Relaxed structures: Cr2Al

In Cr2Al, one Al atom in 9 was replaced by Be or Nb. All runs used one cell of 27 atoms, in which the atoms and the lattice relaxed.

Cr2Al (I4/mmm), relaxed in OFR2 (VASP):
{"group": "I4/mmm", "cell": {"a": 2.909, "c": 8.612}, "sites": [["Al", "2a", 0, 0, 0], ["Cr", "4e", 0, 0, 0.3147]]}

Be substituting for Al in Cr2Al (I4/mmm), 1 in 9, relaxed in r2SCAN (our DFT code):
{"group": "I4/mmm", "cell": {"a": 8.778, "c": 8.537}, "sites": [["Al", "8h", 0.1661, 0.1661, 0.5], ["Al", "8i", 0, 0.3337, 0], ["Be", "2a", 0, 0, 0], ["Cr", "4e", 0, 0, 0.3091], ["Cr", "16m", 0.1646, 0.1646, 0.1811], ["Cr", "16n", 0, 0.3319, 0.3142]]}

Be substituting for Al in Cr2Al (I4/mmm), 1 in 9, relaxed in PBEsol (our DFT code):
{"group": "I4/mmm", "cell": {"a": 8.757, "c": 8.476}, "sites": [["Al", "8h", 0.166, 0.166, 0.5], ["Al", "8i", 0, 0.3336, 0], ["Be", "2a", 0, 0, 0], ["Cr", "4e", 0, 0, 0.3085], ["Cr", "16m", 0.1647, 0.1647, 0.1808], ["Cr", "16n", 0, 0.332, 0.3143]]}

Be substituting for Al in Cr2Al (I4/mmm), 1 in 9, relaxed in OFR2 (VASP):
{"group": "I4/mmm", "cell": {"a": 8.716, "c": 8.517}, "sites": [["Al", "8h", 0.166, 0.166, 0.5], ["Al", "8i", 0, 0.3337, 0], ["Be", "2a", 0, 0, 0], ["Cr", "4e", 0, 0, 0.3083], ["Cr", "16m", 0.1647, 0.1647, 0.1817], ["Cr", "16n", 0, 0.3319, 0.3137]]}

Be substituting for Al in Cr2Al (I4/mmm), 1 in 9, relaxed in HSE06 (our DFT code):
{"group": "I4/mmm", "cell": {"a": 8.692, "c": 8.607}, "sites": [["Al", "8h", 0.1666, 0.1666, 0.5], ["Al", "8i", 0, 0.3322, 0], ["Be", "2a", 0, 0, 0], ["Cr", "4e", 0, 0, 0.3091], ["Cr", "16m", 0.1647, 0.1647, 0.1836], ["Cr", "16n", 0, 0.3318, 0.3132]]}

Nb substituting for Al in Cr2Al (I4/mmm), 1 in 9, relaxed in r2SCAN (our DFT code):
{"group": "I4/mmm", "cell": {"a": 8.79, "c": 8.745}, "sites": [["Al", "8h", 0.1703, 0.1703, 0.5], ["Al", "8i", 0, 0.3316, 0], ["Cr", "4e", 0, 0, 0.3284], ["Cr", "16m", 0.1643, 0.1643, 0.1871], ["Cr", "16n", 0, 0.3341, 0.3157], ["Nb", "2a", 0, 0, 0]]}

Nb substituting for Al in Cr2Al (I4/mmm), 1 in 9, relaxed in PBEsol (our DFT code):
{"group": "I4/mmm", "cell": {"a": 8.758, "c": 8.692}, "sites": [["Al", "8h", 0.1703, 0.1703, 0.5], ["Al", "8i", 0, 0.3315, 0], ["Cr", "4e", 0, 0, 0.329], ["Cr", "16m", 0.1641, 0.1641, 0.1869], ["Cr", "16n", 0, 0.3342, 0.316], ["Nb", "2a", 0, 0, 0]]}

Nb substituting for Al in Cr2Al (I4/mmm), 1 in 9, relaxed in OFR2 (VASP):
{"group": "I4/mmm", "cell": {"a": 8.726, "c": 8.719}, "sites": [["Al", "8h", 0.17, 0.17, 0.5], ["Al", "8i", 0, 0.3321, 0], ["Cr", "4e", 0, 0, 0.3273], ["Cr", "16m", 0.1643, 0.1643, 0.1872], ["Cr", "16n", 0, 0.334, 0.3152], ["Nb", "2a", 0, 0, 0]]}

Nb substituting for Al in Cr2Al (I4/mmm), 1 in 9, relaxed in HSE06 (our DFT code):
{"group": "I4/mmm", "cell": {"a": 8.719, "c": 8.783}, "sites": [["Al", "8h", 0.1692, 0.1692, 0.5], ["Al", "8i", 0, 0.3316, 0], ["Cr", "4e", 0, 0, 0.3243], ["Cr", "16m", 0.1639, 0.1639, 0.1874], ["Cr", "16n", 0, 0.3341, 0.3143], ["Nb", "2a", 0, 0, 0]]}

Nb substituting for Al in Cr2Al (I4/mmm), 1 in 9, relaxed in optB88-vdW (CP2K):
{"group": "I4/mmm", "cell": {"a": 8.829, "c": 8.776}, "sites": [["Al", "8h", 0.1703, 0.1703, 0.5], ["Al", "8i", 0, 0.3315, 0], ["Cr", "4e", 0, 0, 0.3288], ["Cr", "16m", 0.1642, 0.1642, 0.187], ["Cr", "16n", 0, 0.3341, 0.316], ["Nb", "2a", 0, 0, 0]]}
